InAl4N2As3 (R3m)

This crystal was modelled from InGa4N2As3 (R3m; itself made from GaAs by substitution) by replacing Ga by Al.

Method
VASP relaxed the cell in r2SCAN, with PBE PAW potentials (N, Al, As, In_d), a 520 eV cutoff, Gaussian smearing of 0.1 eV. A copy was also relaxed with PBEsol (VASP) and the machine-learned potential PET-OMat-S.

Computing times, on virtual CPUs of a shared Intel Xeon server
Method | k-points | One run
r2SCAN (VASP) | 9×9×9 | 5.9 min on 2 CPUs
PBEsol (VASP) | 9×9×9 | 5 min on 1 CPU
revTPSS (VASP) | 9×9×9 | 18 min on 1 CPU
HSE06 (VASP) | 8×8×8 | 62 min on 16 CPUs
PET-OMat-S | n/a | under 1 s on 1 CPU
One run is the wall time to compute the 10-atom cell from scratch, at fixed geometry with those k-points, plus any analysis of its bands, orbitals and charges, which differs between methods. HSE06 (VASP) takes its exact exchange from every second k-point along each axis.

A machine-learned potential finds that this structure, once disturbed, distorts and gains at least 171 meV per atom. The density of states is a broadened average over interpolated bands, and can be 20% or more from the value at the Fermi level itself.

Properties
Formation energy (eV/atom): r2SCAN gives −0.408, PBEsol gives −0.279, PET-OMat-S gives −0.277
Volume per atom (Å³): r2SCAN gives 18.42, PBEsol gives 18.35, PET-OMat-S gives 18.85
Bulk modulus (GPa): PET-OMat-S gives 80
Density of states at E_F (states/eV per atom): r2SCAN gives 0.07, PBEsol gives 0.10

It has no band gap in r2SCAN. It has none in HSE06 either.

Stability
At 0 K, PET-OMat-S finds no imaginary vibration in a supercell of 40 atoms.

Structure
Trigonal, R3m (No. 160, hexagonal axes), with a = 3.689 Å, c = 46.888 Å
N 3a (0, 0, 0.4613), 3a (0, 0, 0.8447)
Al 3a (0, 0, 0.0011), 3a (0, 0, 0.8049), 3a (0, 0, 0.1884), 3a (0, 0, 0.5946)
As 3a (0, 0, 0.0529), 3a (0, 0, 0.2403), 3a (0, 0, 0.6467)
In 3a (0, 0, 0.4151)